Relaxed structures from a DFT study of La on Si's site in Si3N4 (P63/m)

They can include metastable forms and reference structures, such as a clean host or a free molecule. Learned potentials proposed many of the starting structures, and made any amorphous part.

A periodic cell (LaN48Si35, charge -1), relaxed in r2SCAN:
84
Lattice="3.8028 -6.5866 5.8122 -7.6055 0 5.8122 -3.8028 -6.5866 -5.8122" pbc="T T T"
N -2.802 -8.726 -2.185
N -2.354 -4.545 -2.203
N -6.359 -6.404 -2.138
N -1.099 -11.188 -0.868
Si -3.595 -9.223 -0.717
N -5.182 -8.512 -0.739
N -1.462 -6.751 -0.736
N -9.023 -6.747 -0.714
Si -6.171 -5.417 -0.731
Si -1.583 -5.043 -0.739
N -4.736 -4.474 -0.722
N -1.357 -1.865 -0.717
La -0.029 -12.655 0.699
N -7.572 -8.778 0.708
N -2.817 -8.71 0.719
N 0.004 -8.662 0.733
Si -5.991 -8.077 0.731
Si -1.334 -7.757 0.723
Si -8.89 -7.722 0.733
N -6.206 -6.359 0.736
N -2.379 -4.537 0.723
Si -3.992 -3.93 0.712
N -3.855 -2.204 0.726
Si -2.309 -1.533 0.713
Si -2.539 -11.979 2.243
Si -5.438 -11.618 2.188
N -3.869 -10.923 2.167
Si -3.595 -9.214 2.166
N -5.189 -8.525 2.185
N -9.023 -6.754 2.181
N -1.468 -6.754 2.177
Si -6.169 -5.421 2.193
Si 1.395 -5.42 2.155
Si -1.586 -5.053 2.175
Si -9.059 -4.961 2.175
N -4.765 -4.43 2.171
N 0.005 -4.361 2.168
N -7.481 -4.33 2.238
Si 0.217 -2.666 2.186
N -1.356 -1.863 2.152
N -1.065 -11.223 2.317
Si -0.204 -10.543 3.564
N -7.626 -8.775 3.624
N -2.781 -8.72 3.613
Si 1.546 -8.108 3.587
Si -1.368 -7.726 3.601
N -6.194 -6.369 3.637
N 1.244 -6.41 3.572
N -2.423 -4.568 3.625
Si -4.007 -3.893 3.622
N -3.814 -2.184 3.605
N -6.584 -2.114 3.648
Si -2.237 -1.495 3.639
Si -5.172 -1.113 3.633
N -6.21 -11.167 3.661
Si -7.844 -10.508 3.697
N -0.022 -8.813 3.65
Si -6.031 -8.106 3.653
Si -8.987 -7.718 3.654
N -3.682 -10.913 5.034
Si 1.252 -5.401 4.999
Si -5.26 -11.536 5.091
Si -3.577 -9.197 5.068
N -5.16 -8.534 5.076
N -1.418 -6.769 5.072
Si -6.205 -5.416 5.089
Si -1.631 -5.049 5.08
N -7.59 -4.361 5.098
N -4.824 -4.361 5.065
N -0.074 -4.339 5.075
Si -7.389 -2.661 5.077
N -5.958 -11.118 6.541
N -2.788 -8.713 6.535
Si -6.079 -8.119 6.531
Si -1.403 -7.703 6.529
N 1.269 -6.367 6.53
N -6.106 -6.332 6.521
N -2.459 -4.619 6.534
Si -4.025 -3.909 6.539
N -6.582 -2.096 6.539
Si -3.579 -9.198 7.993
N -5.152 -8.517 7.995
N -1.42 -6.759 7.989
N -4.817 -4.379 7.986

A periodic cell (LaN48Si35, charge +1, atomic moments summing to 1.4 μB), relaxed in r2SCAN:
84
Lattice="3.8028 -6.5866 5.8122 -7.6055 0 5.8122 -3.8028 -6.5866 -5.8122" pbc="T T T"
La -3.855 -6.094 -5.113
N -2.807 -8.727 -2.187
N -2.362 -4.547 -2.206
N -6.339 -6.404 -2.145
N -1.101 -11.156 -0.828
Si -3.616 -9.247 -0.737
N -5.185 -8.521 -0.736
N -9.035 -6.736 -0.701
N -1.467 -6.747 -0.736
Si -6.165 -5.426 -0.735
Si -1.588 -5.016 -0.74
N -4.741 -4.455 -0.736
N -1.36 -1.878 -0.721
N -7.574 -8.783 0.748
N -2.824 -8.741 0.719
N 0.027 -8.541 0.685
Si -5.991 -8.08 0.73
Si -8.891 -7.723 0.731
Si -1.506 -7.671 0.714
N -6.198 -6.365 0.733
N -2.388 -4.549 0.723
Si -4.001 -3.93 0.71
N -3.852 -2.207 0.693
Si -2.305 -1.54 0.715
Si -2.535 -11.987 2.237
Si -5.444 -11.632 2.188
N -3.873 -10.939 2.168
Si -3.611 -9.245 2.182
N -5.192 -8.533 2.191
N -1.453 -6.756 2.163
N -9.033 -6.747 2.177
Si -6.166 -5.426 2.186
Si 1.391 -5.406 2.184
Si -9.066 -4.951 2.17
Si -1.589 -5.028 2.178
N -4.772 -4.423 2.171
N 0.006 -4.364 2.166
N -7.485 -4.341 2.24
Si 0.212 -2.663 2.177
Si -7.34 -2.634 2.191
N -1.359 -1.873 2.151
N -1.069 -11.192 2.278
Si -0.214 -10.558 3.55
N -0.012 -8.809 3.525
N -2.774 -8.727 3.605
Si -6.017 -8.098 3.648
Si 1.568 -8.098 3.599
Si -9.01 -7.714 3.638
Si -1.373 -7.728 3.604
N -6.199 -6.374 3.639
N 1.262 -6.406 3.585
N -2.432 -4.586 3.624
Si -4.013 -3.896 3.624
N -3.815 -2.186 3.619
Si -2.237 -1.498 3.638
Si -5.168 -1.107 3.643
N -6.217 -11.168 3.663
Si -7.846 -10.532 3.712
N -7.628 -8.772 3.738
N -6.575 -2.117 3.656
N -3.684 -10.927 5.036
Si 1.258 -5.402 5.022
Si -5.27 -11.532 5.093
Si -3.537 -9.225 5.067
N -5.128 -8.534 5.069
N -1.408 -6.783 5.064
Si -6.213 -5.406 5.072
Si -1.637 -5.062 5.081
N -7.593 -4.364 5.104
N -4.828 -4.374 5.077
N -0.078 -4.355 5.073
Si -7.384 -2.66 5.081
N -5.997 -11.076 6.542
N -2.781 -8.718 6.536
Si -5.883 -8.074 6.531
Si -1.395 -7.704 6.532
N -6.139 -6.357 6.529
N 1.276 -6.377 6.531
N -2.465 -4.635 6.534
Si -4.021 -3.913 6.544
N -6.587 -2.087 6.539
N -5.126 -8.521 8.002
N -1.417 -6.768 7.992
N -4.817 -4.382 7.994

A periodic cell (LaN48Si35, charge +3), relaxed in r2SCAN:
84
Lattice="3.8028 -6.5866 5.8122 -7.6055 0 5.8122 -3.8028 -6.5866 -5.8122" pbc="T T T"
N -2.843 -8.758 -2.172
Si -1.44 -7.764 -2.164
N -6.271 -6.441 -2.189
N -2.39 -4.55 -2.175
N -1.1 -11.086 -0.875
Si -3.725 -9.278 -0.779
N -5.289 -8.61 -0.756
Si -6.201 -5.492 -0.759
Si -1.545 -5.025 -0.787
N -1.525 -6.768 -0.74
N -9.08 -6.716 -0.679
N -4.8 -4.468 -0.715
N -1.411 -2.046 -0.718
La -0.665 -9.491 0.699
N -7.674 -8.789 0.746
N -3.039 -8.524 0.705
Si -6.084 -8.143 0.704
Si -9.032 -7.727 0.732
Si -2.371 -6.92 0.731
N -6.174 -6.419 0.711
N -2.516 -4.934 0.744
Si -4.063 -3.959 0.731
N -3.793 -2.263 0.697
Si -2.223 -1.534 0.73
N -3.818 -10.975 2.119
Si -2.436 -12.055 2.177
Si -5.407 -11.65 2.159
Si -3.702 -9.272 2.188
N -5.277 -8.595 2.171
N -9.052 -6.801 2.198
N -1.51 -6.764 2.192
Si -6.2 -5.508 2.173
Si 1.393 -5.462 2.192
Si -9.153 -5.094 2.241
N -7.548 -4.456 2.231
N -4.84 -4.435 2.189
N 0.019 -4.409 2.165
Si -7.19 -2.807 2.21
Si 0.19 -2.675 2.174
N -1.429 -2.06 2.172
N -1.074 -11.097 2.28
Si -1.554 -5.024 2.284
N -2.728 -8.809 3.538
N -0.019 -8.828 3.487
N -6.198 -11.152 3.624
Si -7.84 -10.585 3.616
Si -0.241 -10.581 3.612
Si -6.043 -8.121 3.618
Si -1.384 -7.755 3.605
N 1.361 -6.468 3.589
N -6.248 -6.413 3.635
Si -4.045 -3.906 3.643
N -3.874 -2.198 3.63
Si -2.283 -1.557 3.607
Si 1.552 -8.165 3.671
N -2.449 -4.587 3.661
N -6.582 -2.159 3.663
Si -5.2 -1.098 3.66
N -7.64 -8.812 3.816
N -4.953 -8.443 4.917
N -3.725 -10.985 5.039
Si -3.451 -9.311 5.005
Si -5.333 -11.563 5.062
N -1.412 -6.823 5.066
Si 1.365 -5.479 5.061
Si -6.219 -5.449 5.062
Si -1.619 -5.086 5.107
N -7.586 -4.398 5.129
N -4.84 -4.437 5.075
N -0.026 -4.409 5.088
Si -7.397 -2.668 5.103
Si -5.415 -7.961 6.434
N -2.762 -8.777 6.527
Si -1.339 -7.745 6.538
N -6.155 -6.459 6.528
N 1.345 -6.425 6.525
N -2.463 -4.633 6.533
Si -4.038 -3.924 6.521
N -6.624 -2.158 6.548
N -5.986 -10.891 6.621
N -6.055 -9.505 7.063
N -5.062 -8.702 8.016
N -1.426 -6.791 7.987
N -4.824 -4.449 7.952

A periodic cell (LaN48Si35, charge +3, atomic moments summing to 1.4 μB), relaxed in r2SCAN:
84
Lattice="3.8028 -6.5866 5.8122 -7.6055 0 5.8122 -3.8028 -6.5866 -5.8122" pbc="T T T"
La -3.817 -6.154 -5.109
N -2.801 -8.74 -2.182
N -6.293 -6.389 -2.167
N -2.369 -4.555 -2.203
N -1.1 -11.184 -0.837
Si -3.621 -9.226 -0.733
N -5.183 -8.506 -0.737
N -9.023 -6.747 -0.708
N -1.468 -6.749 -0.733
Si -6.155 -5.42 -0.736
Si -1.596 -5.024 -0.733
N -4.748 -4.441 -0.743
N -1.352 -1.874 -0.715
N -7.567 -8.785 0.746
N -2.818 -8.746 0.722
N 0.024 -8.524 0.749
Si -5.994 -8.078 0.727
Si -8.879 -7.734 0.732
Si -1.514 -7.654 0.723
N -6.201 -6.355 0.724
N -2.392 -4.541 0.722
Si -4.004 -3.929 0.712
N -3.858 -2.209 0.684
Si -2.311 -1.56 0.716
N -1.349 -1.87 2.143
Si -2.57 -11.998 2.216
Si -5.466 -11.642 2.179
N -3.885 -10.929 2.173
Si -3.621 -9.216 2.181
N -5.199 -8.525 2.189
N -9.032 -6.759 2.179
N -1.456 -6.745 2.173
Si -6.156 -5.43 2.188
Si 1.394 -5.4 2.177
Si -9.068 -4.975 2.185
Si -1.6 -5.023 2.178
N -4.777 -4.416 2.171
N 0.003 -4.367 2.165
N -7.489 -4.346 2.243
Si 0.221 -2.667 2.181
Si -7.341 -2.63 2.193
N -1.075 -11.199 2.283
N -0.01 -8.792 3.504
Si -0.195 -10.531 3.571
N -2.775 -8.731 3.606
Si -6.022 -8.093 3.649
Si 1.587 -8.098 3.603
Si -9.012 -7.718 3.648
Si -1.386 -7.716 3.604
N -6.2 -6.374 3.637
N 1.299 -6.392 3.6
N -2.43 -4.571 3.625
Si -4.014 -3.89 3.625
N -3.807 -2.176 3.612
Si -2.223 -1.505 3.63
Si -5.173 -1.117 3.635
N -6.225 -11.177 3.658
Si -7.836 -10.51 3.684
N -6.574 -2.125 3.654
N -7.63 -8.773 3.755
N -3.695 -10.927 5.013
Si 1.219 -5.413 5.035
Si -5.277 -11.555 5.077
Si -3.548 -9.21 5.063
N -5.145 -8.547 5.072
N -1.403 -6.777 5.065
Si -6.206 -5.411 5.069
Si -1.653 -5.058 5.08
N -7.595 -4.371 5.098
N -4.832 -4.368 5.074
N -0.086 -4.342 5.09
Si -7.376 -2.667 5.08
N -5.978 -11.087 6.54
N -2.785 -8.727 6.533
Si -5.879 -8.069 6.538
Si -1.397 -7.708 6.526
N -6.141 -6.355 6.53
N 1.28 -6.38 6.533
N -2.471 -4.635 6.533
Si -4.026 -3.911 6.538
N -6.578 -2.097 6.538
N -5.123 -8.523 8.006
N -1.41 -6.77 7.988
N -4.82 -4.377 7.993

A periodic cell (LaN48Si35, atomic moments summing to 0.7 μB), relaxed in r2SCAN:
84
Lattice="3.8028 -6.5866 5.8122 -7.6055 0 5.8122 -3.8028 -6.5866 -5.8122" pbc="T T T"
La -3.831 -6.083 -5.112
N -2.806 -8.723 -2.185
N -2.356 -4.554 -2.203
N -6.353 -6.404 -2.14
N -1.102 -11.18 -0.852
Si -3.607 -9.231 -0.725
N -5.186 -8.516 -0.737
N -1.446 -6.754 -0.733
N -9.021 -6.75 -0.711
Si -6.171 -5.417 -0.734
Si -1.58 -5.033 -0.738
N -4.739 -4.464 -0.732
N -1.365 -1.873 -0.72
N -7.571 -8.78 0.734
N -2.82 -8.718 0.72
N 0.011 -8.661 0.724
Si -5.992 -8.075 0.73
Si -8.89 -7.726 0.732
Si -1.411 -7.712 0.721
N -6.201 -6.358 0.733
N -2.383 -4.547 0.722
Si -3.995 -3.932 0.708
N -3.856 -2.208 0.699
Si -2.312 -1.535 0.714
N -1.36 -1.867 2.15
Si -2.541 -11.984 2.239
Si -5.44 -11.626 2.188
N -3.871 -10.927 2.167
Si -3.605 -9.226 2.174
N -5.194 -8.528 2.189
N -9.016 -6.76 2.183
N -1.446 -6.759 2.171
Si -6.167 -5.419 2.188
Si 1.396 -5.405 2.168
Si -9.059 -4.965 2.174
Si -1.584 -5.043 2.174
N -4.768 -4.425 2.168
N 0.005 -4.359 2.168
N -7.484 -4.333 2.239
Si 0.213 -2.663 2.182
Si -7.37 -2.62 2.183
N -1.069 -11.217 2.3
N -0.021 -8.813 3.549
Si -0.206 -10.558 3.553
N -2.787 -8.716 3.613
Si 1.555 -8.099 3.594
Si -8.997 -7.72 3.65
Si -1.376 -7.727 3.605
N -6.192 -6.366 3.638
N 1.25 -6.406 3.576
N -2.426 -4.582 3.621
Si -4.007 -3.894 3.62
N -3.813 -2.186 3.606
N -6.588 -2.111 3.648
Si -2.238 -1.494 3.639
Si -5.171 -1.114 3.633
N -6.209 -11.17 3.663
Si -7.841 -10.523 3.709
N -7.624 -8.774 3.723
Si -6.025 -8.095 3.65
N -3.685 -10.915 5.035
Si 1.251 -5.401 5.009
Si -5.262 -11.543 5.093
Si -3.567 -9.207 5.071
N -5.158 -8.528 5.079
N -1.412 -6.776 5.067
Si -6.203 -5.403 5.082
Si -1.634 -5.054 5.08
N -7.59 -4.36 5.1
N -4.823 -4.359 5.068
N -0.077 -4.342 5.075
Si -7.389 -2.659 5.077
N -5.965 -11.114 6.543
N -2.791 -8.711 6.535
Si -5.988 -8.071 6.533
Si -1.401 -7.705 6.529
N 1.267 -6.372 6.53
N -6.116 -6.325 6.525
N -2.461 -4.629 6.533
Si -4.021 -3.91 6.543
N -6.584 -2.095 6.538
N -5.152 -8.515 7.995
N -1.417 -6.764 7.988
N -4.815 -4.372 7.994

A periodic cell (LaN48Si35, charge +2, atomic moments summing to 2.1 μB), relaxed in r2SCAN:
84
Lattice="3.8028 -6.5866 5.8122 -7.6055 0 5.8122 -3.8028 -6.5866 -5.8122" pbc="T T T"
La -3.836 -6.175 -5.138
N -2.801 -8.737 -2.185
N -6.277 -6.386 -2.168
N -2.372 -4.553 -2.204
N -1.095 -11.179 -0.813
Si -3.615 -9.243 -0.736
N -5.176 -8.512 -0.734
N -9.024 -6.738 -0.704
N -1.476 -6.747 -0.736
Si -6.164 -5.411 -0.727
Si -1.59 -5.019 -0.736
N -4.745 -4.441 -0.732
N -1.356 -1.88 -0.724
N -2.815 -8.749 0.722
N 0.029 -8.532 0.701
Si -5.988 -8.074 0.731
Si -8.878 -7.728 0.733
Si -1.509 -7.662 0.715
N -6.198 -6.359 0.727
N -2.39 -4.543 0.725
Si -4.003 -3.927 0.721
N -3.854 -2.206 0.687
Si -2.304 -1.557 0.712
N -7.565 -8.782 0.752
N -1.348 -1.874 2.144
Si -2.588 -12.003 2.208
Si -5.46 -11.634 2.186
N -3.887 -10.932 2.163
Si -3.619 -9.233 2.182
N -5.193 -8.524 2.194
N -9.038 -6.751 2.177
N -1.458 -6.751 2.166
Si -6.171 -5.422 2.187
Si 1.394 -5.399 2.179
Si -9.076 -4.956 2.166
Si -1.591 -5.023 2.18
N -4.778 -4.414 2.177
N 0.007 -4.367 2.168
N -7.496 -4.343 2.232
Si 0.224 -2.67 2.176
Si -7.34 -2.638 2.187
N -1.079 -11.217 2.301
N -0.012 -8.8 3.506
Si -0.196 -10.532 3.584
N -2.77 -8.738 3.604
Si 1.581 -8.098 3.594
Si -9.013 -7.714 3.641
Si -1.384 -7.721 3.602
N -6.202 -6.37 3.638
N 1.287 -6.4 3.59
N -2.431 -4.575 3.625
Si -4.013 -3.885 3.628
N -3.804 -2.17 3.618
Si -2.218 -1.508 3.633
Si -5.172 -1.111 3.64
N -6.226 -11.175 3.666
Si -7.842 -10.518 3.709
Si -6.019 -8.09 3.651
N -6.574 -2.121 3.652
N -7.63 -8.771 3.756
N -3.693 -10.928 5.035
Si 1.237 -5.413 5.027
Si -5.278 -11.532 5.097
Si -3.54 -9.225 5.069
N -5.13 -8.536 5.068
N -1.402 -6.779 5.061
Si -6.212 -5.402 5.07
Si -1.645 -5.058 5.082
N -7.597 -4.368 5.101
N -4.832 -4.362 5.078
N -0.079 -4.353 5.081
Si -7.377 -2.67 5.077
N -6.029 -11.099 6.543
N -2.781 -8.717 6.535
Si -5.878 -8.065 6.529
Si -1.398 -7.702 6.529
N -6.133 -6.351 6.529
N 1.275 -6.384 6.528
N -2.472 -4.639 6.533
Si -4.023 -3.91 6.545
N -6.577 -2.094 6.534
N -5.126 -8.522 7.997
N -1.402 -6.764 7.992
N -4.817 -4.374 8.002

A periodic cell (LaN48Si35, charge -2, atomic moments summing to 0.5 μB), relaxed in r2SCAN:
84
Lattice="3.8028 -6.5866 5.8122 -7.6055 0 5.8122 -3.8028 -6.5866 -5.8122" pbc="T T T"
N -2.814 -8.728 -2.176
N -2.349 -4.538 -2.17
N -6.336 -6.415 -2.146
N -1.151 -11.108 -0.891
Si -3.601 -9.238 -0.711
N -5.194 -8.53 -0.727
N -8.988 -6.752 -0.726
N -1.466 -6.761 -0.721
Si -6.191 -5.424 -0.735
Si -1.586 -5.054 -0.721
N -4.754 -4.476 -0.722
N -1.364 -1.9 -0.708
La 0.019 -12.693 0.554
N -7.594 -8.767 0.72
N -2.823 -8.713 0.724
N 0.002 -8.666 0.742
Si -6.006 -8.083 0.736
Si -1.339 -7.765 0.732
Si -8.935 -7.699 0.739
N -6.205 -6.363 0.74
N -2.39 -4.555 0.734
Si -3.998 -3.934 0.71
N -3.854 -2.21 0.726
Si -2.296 -1.537 0.732
Si -2.487 -11.994 2.223
Si -5.426 -11.617 2.183
N -3.846 -10.943 2.165
Si -3.594 -9.233 2.169
N -5.188 -8.534 2.186
N -9.009 -6.752 2.209
N -1.472 -6.766 2.189
Si -6.171 -5.427 2.199
Si 1.396 -5.427 2.168
Si -1.591 -5.061 2.185
Si -9.063 -4.971 2.208
N -4.769 -4.433 2.171
N 0.001 -4.378 2.188
Si 0.199 -2.67 2.195
Si -7.383 -2.622 2.193
N -1.406 -1.963 2.175
N -1.035 -11.21 2.295
N -7.475 -4.338 2.274
N -6.212 -11.13 3.628
Si -0.202 -10.553 3.562
N -7.628 -8.764 3.623
N -2.788 -8.733 3.62
Si 1.549 -8.119 3.604
Si -1.373 -7.741 3.61
N -6.176 -6.377 3.644
N 1.258 -6.418 3.589
N -2.44 -4.59 3.631
Si -4.015 -3.896 3.623
N -3.821 -2.19 3.612
Si -2.24 -1.513 3.643
Si -5.171 -1.111 3.637
Si -7.852 -10.494 3.683
N -0.023 -8.817 3.658
Si -6.03 -8.115 3.655
Si -8.997 -7.719 3.662
N -6.587 -2.118 3.661
N -3.712 -10.931 5.03
Si 1.257 -5.401 5.017
Si -5.32 -11.543 5.092
Si -3.585 -9.221 5.075
N -5.161 -8.538 5.082
N -1.429 -6.782 5.076
Si -6.2 -5.427 5.097
Si -1.642 -5.062 5.083
N -7.589 -4.383 5.115
N -4.83 -4.363 5.068
N -0.089 -4.353 5.081
Si -7.391 -2.681 5.089
N -2.79 -8.734 6.54
Si -6.076 -8.133 6.542
Si -1.403 -7.718 6.533
N 1.268 -6.385 6.531
N -6.101 -6.342 6.531
N -2.466 -4.622 6.53
Si -4.03 -3.898 6.54
N -5.923 -11.078 6.585
N -6.59 -2.137 6.551
N -5.148 -8.516 8.007
N -1.434 -6.766 7.984
N -4.825 -4.379 7.977

A periodic cell (LaN48Si35, charge -3), relaxed in r2SCAN:
84
Lattice="3.8028 -6.5866 5.8122 -7.6055 0 5.8122 -3.8028 -6.5866 -5.8122" pbc="T T T"
N -2.813 -8.708 -2.17
N -2.36 -4.566 -2.178
N -6.319 -6.427 -2.142
N -1.243 -10.994 -0.929
N -1.363 -1.933 -0.762
Si -3.609 -9.234 -0.711
N -5.195 -8.511 -0.674
N -1.458 -6.769 -0.718
N -9.024 -6.747 -0.713
Si -6.163 -5.417 -0.74
Si -1.587 -5.062 -0.726
N -4.74 -4.44 -0.72
La -0.093 -12.727 0.33
N -7.6 -8.758 0.733
N -2.819 -8.726 0.731
N 0.02 -8.665 0.72
Si -1.331 -7.781 0.73
N -6.2 -6.345 0.746
N -2.388 -4.59 0.733
Si -3.959 -3.875 0.707
N -3.733 -2.163 0.746
Si -6.013 -8.065 0.764
Si -8.96 -7.712 0.75
Si -2.093 -1.426 0.81
Si -2.491 -11.996 2.212
Si -5.438 -11.625 2.198
N -3.863 -10.94 2.192
Si -3.595 -9.239 2.176
N -5.183 -8.524 2.2
N -9 -6.763 2.208
N -1.464 -6.777 2.181
Si -6.172 -5.4 2.196
Si 1.413 -5.433 2.169
Si -1.587 -5.066 2.19
Si -9.102 -4.993 2.183
N -4.776 -4.391 2.156
N 0.017 -4.402 2.187
Si 0.181 -2.686 2.223
Si -7.373 -2.626 2.184
N -1.029 -11.236 2.266
N -7.502 -4.341 2.267
N -1.456 -2.151 2.318
Si -0.206 -10.57 3.535
N -0.022 -8.832 3.626
N -7.609 -8.744 3.618
N -2.777 -8.738 3.618
Si 1.555 -8.141 3.592
Si -1.361 -7.747 3.604
N -6.157 -6.359 3.643
N 1.283 -6.428 3.584
N -2.479 -4.65 3.634
Si -4.021 -3.897 3.621
N -6.242 -11.159 3.656
Si -7.869 -10.461 3.681
Si -6.014 -8.096 3.663
Si -8.992 -7.717 3.661
N -3.84 -2.194 3.66
N -6.583 -2.123 3.657
Si -2.252 -1.543 3.693
Si -5.175 -1.115 3.651
N -3.699 -10.932 5.034
Si 1.218 -5.378 5.008
N -0.136 -4.332 5.047
Si -5.309 -11.534 5.114
Si -3.555 -9.22 5.083
N -5.135 -8.532 5.081
N -1.422 -6.796 5.073
Si -6.199 -5.42 5.102
Si -1.663 -5.081 5.085
N -7.59 -4.388 5.11
N -4.835 -4.352 5.071
Si -7.408 -2.683 5.079
N -2.734 -8.739 6.543
Si -6.063 -8.127 6.531
Si -1.314 -7.723 6.54
N -6.077 -6.341 6.526
N 1.136 -6.305 6.506
N -2.477 -4.636 6.541
Si -4.029 -3.89 6.537
N -5.97 -11.118 6.572
N -6.623 -2.124 6.56
N -5.136 -8.511 7.978
N -1.433 -6.769 8.002
N -4.818 -4.367 7.972

A periodic cell (LaN48Si35, charge -3, atomic moments summing to 1 μB), relaxed in r2SCAN:
84
Lattice="3.8028 -6.5866 5.8122 -7.6055 0 5.8122 -3.8028 -6.5866 -5.8122" pbc="T T T"
N -2.804 -8.72 -2.168
N -2.364 -4.545 -2.184
N -6.311 -6.41 -2.147
N -1.169 -11.056 -0.886
N -8.976 -6.742 -0.751
Si -3.598 -9.236 -0.711
N -5.192 -8.521 -0.704
N -1.466 -6.754 -0.719
Si -6.172 -5.411 -0.742
Si -1.585 -5.044 -0.735
N -4.742 -4.45 -0.721
N -1.377 -1.93 -0.744
La -0.002 -12.783 0.487
N -7.605 -8.746 0.718
N -2.824 -8.708 0.728
N 0.013 -8.644 0.731
Si -6.014 -8.068 0.745
Si -1.337 -7.762 0.729
Si -8.957 -7.673 0.734
N -6.192 -6.347 0.737
N -2.384 -4.562 0.732
Si -3.978 -3.905 0.708
N -3.802 -2.186 0.728
Si -2.215 -1.492 0.743
Si -2.495 -11.975 2.22
Si -5.438 -11.616 2.186
N -3.867 -10.934 2.172
Si -3.594 -9.231 2.171
N -5.188 -8.522 2.189
N -8.982 -6.753 2.219
N -1.471 -6.76 2.182
Si -6.175 -5.409 2.194
Si 1.408 -5.418 2.17
Si -1.584 -5.055 2.185
Si -9.095 -4.981 2.181
N -4.769 -4.413 2.163
N 0.01 -4.379 2.19
Si 0.206 -2.668 2.203
Si -7.377 -2.628 2.178
N -1.403 -1.997 2.224
N -1.077 -11.152 2.281
N -7.494 -4.341 2.26
Si -0.214 -10.545 3.54
N -6.219 -11.138 3.64
N -7.615 -8.756 3.626
N -0.023 -8.809 3.641
N -2.786 -8.718 3.615
Si 1.555 -8.12 3.589
Si -1.367 -7.732 3.603
N -6.165 -6.361 3.642
N 1.271 -6.413 3.584
N -2.446 -4.598 3.63
Si -4.013 -3.887 3.619
N -3.821 -2.184 3.616
N -6.568 -2.134 3.634
Si -5.172 -1.108 3.624
Si -7.855 -10.484 3.696
Si -6.023 -8.099 3.656
Si -8.987 -7.714 3.664
Si -2.236 -1.515 3.659
N -3.698 -10.923 5.021
Si 1.271 -5.387 5.018
Si -5.305 -11.542 5.094
Si -3.573 -9.213 5.071
N -5.147 -8.522 5.078
N -1.429 -6.779 5.069
Si -6.2 -5.411 5.096
Si -1.641 -5.058 5.084
N -7.589 -4.374 5.099
N -4.825 -4.353 5.064
N -0.093 -4.346 5.072
Si -7.395 -2.663 5.068
N -2.764 -8.733 6.53
Si -6.068 -8.118 6.532
Si -1.367 -7.715 6.526
N 1.218 -6.35 6.532
N -6.088 -6.327 6.527
N -2.472 -4.613 6.53
Si -4.033 -3.877 6.538
N -6.595 -2.149 6.546
N -5.945 -11.098 6.559
N -5.139 -8.504 7.985
N -1.437 -6.761 7.975
N -4.816 -4.366 7.978
